Relaxed structures: ScVAl2Sb2

In ScVAl2Sb2, a fraction x of the V atoms was replaced by Nb. Every composition used one cell of 12 atoms with 2 of these sites, and the atoms and the lattice relaxed.

ScNbAl2Sb2 (F222), relaxed in PBEsol (VASP):
{"group": "F222", "cell": {"a": 5.331, "b": 9.167, "c": 9.477}, "sites": [["Al", "8i", 0.25, 0.075, 0.25], ["Nb", "4d", 0.25, 0.25, 0.75], ["Sb", "8f", 0, 0.163, 0], ["Sc", "4b", 0, 0, 0.5]]}
